Relaxed structures: Sr3MgY3S8

One point defect at a time was put into Sr3MgY3S8: Sr vacancy; Y vacancy; C interstitial. The perfect cell has 30 atoms. Its lattice was held, and the atoms relaxed.

Sr3MgY3S8 (R-3m), relaxed in r2SCAN:
{"group": "R-3m", "cell": {"a": 7.958, "c": 20.428}, "sites": [["Mg", "3a", 0, 0, 0], ["S", "6c", 0, 0, 0.257], ["S", "18h", 0.0084, 0.5042, 0.7392], ["Sr", "9d", 0, 0.5, 0.5], ["Y", "9e", 0, 0.5, 0]]}

Sr3MgY3S8 (R-3m), relaxed in PBEsol:
{"group": "R-3m", "cell": {"a": 7.865, "c": 20.21}, "sites": [["Mg", "3a", 0, 0, 0], ["S", "6c", 0, 0, 0.2569], ["S", "18h", 0.0072, 0.5036, 0.7397], ["Sr", "9d", 0, 0.5, 0.5], ["Y", "9e", 0, 0.5, 0]]}

A neutral Sr vacancy in Sr3MgY3S8 (R-3m), 30-atom cell, relaxed in r2SCAN:
{"group": "C2/m", "cell": {"a": 13.783, "b": 7.958, "c": 14.373, "beta": 108.64}, "sites": [["Mg", "4i", 0.2488, 0, 0.2509], ["S", "4i", 0.1192, 0.5, 0.3623], ["S", "4i", 0.1206, 0, 0.3586], ["S", "4i", 0.1225, 0, 0.8646], ["S", "4i", 0.1246, 0.5, 0.8596], ["S", "8j", 0.1274, 0.2429, 0.1392], ["S", "8j", 0.1405, 0.2523, 0.648], ["Sr", "2a", 0, 0, 0], ["Sr", "4e", 0.25, 0.25, 0], ["Sr", "4f", 0.25, 0.25, 0.5], ["Y", "4i", 0.2448, 0.5, 0.2487], ["Y", "8j", 0.0037, 0.2528, 0.7439]]}

A neutral Sr vacancy in Sr3MgY3S8 (R-3m), 30-atom cell, relaxed in PBEsol:
{"group": "C2/m", "cell": {"a": 13.622, "b": 7.865, "c": 14.218, "beta": 108.62}, "sites": [["Mg", "4i", 0.2489, 0.5, 0.7505], ["S", "4i", 0.1194, 0, 0.8629], ["S", "4i", 0.1208, 0.5, 0.8591], ["S", "4i", 0.1222, 0.5, 0.3647], ["S", "4i", 0.1238, 0, 0.3605], ["S", "8j", 0.1274, 0.2565, 0.6388], ["S", "8j", 0.1392, 0.2479, 0.1468], ["Sr", "2d", 0, 0.5, 0.5], ["Sr", "4e", 0.25, 0.25, 0], ["Sr", "4f", 0.25, 0.25, 0.5], ["Y", "4i", 0.2455, 0, 0.7492], ["Y", "8j", 0.0034, 0.2473, 0.2443]]}

A neutral Y vacancy in Sr3MgY3S8 (R-3m), 30-atom cell, relaxed in r2SCAN:
{"group": "C2/m", "cell": {"a": 13.783, "b": 7.958, "c": 14.373, "beta": 108.64}, "sites": [["Mg", "2a", 0, 0, 0], ["Mg", "2d", 0, 0.5, 0.5], ["S", "4i", 0.1275, 0, 0.8917], ["S", "4i", 0.1289, 0.5, 0.8862], ["S", "4i", 0.1299, 0.5, 0.3865], ["S", "4i", 0.1301, 0, 0.3861], ["S", "8j", 0.1156, 0.2452, 0.1065], ["S", "8j", 0.1226, 0.2783, 0.6103], ["Sr", "4i", 0.2433, 0, 0.2494], ["Sr", "8j", 0.0021, 0.2458, 0.7387], ["Y", "2b", 0, 0.5, 0], ["Y", "4e", 0.25, 0.25, 0], ["Y", "4f", 0.25, 0.25, 0.5]]}

A neutral Y vacancy in Sr3MgY3S8 (R-3m), 30-atom cell, relaxed in PBEsol:
{"group": "C2/m", "cell": {"a": 13.622, "b": 7.865, "c": 14.218, "beta": 108.62}, "sites": [["Mg", "2a", 0, 0, 0], ["Mg", "2d", 0, 0.5, 0.5], ["S", "4i", 0.1276, 0, 0.8911], ["S", "4i", 0.1289, 0.5, 0.8859], ["S", "4i", 0.1295, 0, 0.3866], ["S", "4i", 0.1303, 0.5, 0.386], ["S", "8j", 0.1161, 0.246, 0.1073], ["S", "8j", 0.1226, 0.2764, 0.6105], ["Sr", "4i", 0.2435, 0, 0.2498], ["Sr", "8j", 0.0021, 0.2462, 0.7393], ["Y", "2b", 0, 0.5, 0], ["Y", "4e", 0.25, 0.25, 0], ["Y", "4f", 0.25, 0.25, 0.5]]}

A neutral C interstitial in Sr3MgY3S8 (R-3m), 30-atom cell, relaxed in r2SCAN:
31
Lattice="-3.9789 6.8917 0 3.9789 6.8917 0 -3.9789 2.2972 -13.619" pbc="T T T"
Y -5.949 5.729 -13.607
Y -1.978 5.736 -13.572
Y -3.957 9.18 -13.608
S -3.982 4.503 -12.172
S -1.911 8.088 -12.176
S -6.002 8.063 -12.128
S -3.95 11.47 -12.051
Sr -1.963 3.519 -10.085
Sr -0.033 6.841 -10.098
Sr -1.98 10.323 -10.127
S -2.661 6.15 -9.192
S 0.035 9.168 -8.368
S -4.003 9.278 -8.239
S -2.077 12.608 -8.243
C -1.777 5.608 -7.713
Y -3.79 4.685 -6.952
Y -1.972 7.821 -6.956
Mg -0.05 4.621 -6.78
Y 1.986 8.043 -6.764
S -2.006 10.345 -5.358
S -3.976 6.889 -5.25
S -1.968 3.407 -5.21
S 0.045 6.89 -5.212
Sr -1.962 5.727 -3.452
Sr -3.896 9.187 -3.483
Sr -1.947 12.561 -3.483
S 0.024 4.58 -1.538
S -2.013 8.006 -1.452
S 2.053 8.004 -1.482
S 0.019 11.524 -1.452
Mg -3.967 6.886 -0.003

A neutral C interstitial in Sr3MgY3S8 (R-3m), 30-atom cell, relaxed in PBEsol:
31
Lattice="-3.9323 6.8109 0 3.9323 6.8109 0 -3.9323 2.2703 -13.4736" pbc="T T T"
Y -5.873 5.665 -13.453
Y -3.904 9.075 -13.46
Y -5.885 12.473 -13.424
S -3.935 4.459 -12.005
S -5.911 7.988 -11.988
S -1.884 7.981 -12.037
S -3.898 11.337 -11.907
Sr -3.868 13.615 -10.057
Sr -1.976 10.146 -10.035
Sr -1.949 3.558 -9.939
S -2.575 6.228 -9.129
S 0.034 9.057 -8.27
S -2.017 12.447 -8.186
S -3.966 9.159 -8.142
C -1.83 5.472 -7.714
Y -1.953 7.732 -6.88
Y -3.814 4.583 -6.81
Mg -0.076 4.552 -6.701
Y 1.964 7.938 -6.699
S -1.981 10.193 -5.299
S -1.959 3.366 -5.152
S -3.93 6.798 -5.189
S 0.03 6.781 -5.182
Sr -1.943 5.661 -3.388
Sr -3.864 9.071 -3.422
Sr -1.931 12.414 -3.425
S 0.026 4.525 -1.526
S -1.978 7.919 -1.45
S 2.029 7.917 -1.476
S 0.021 11.382 -1.443
Mg -3.91 6.811 -0.003
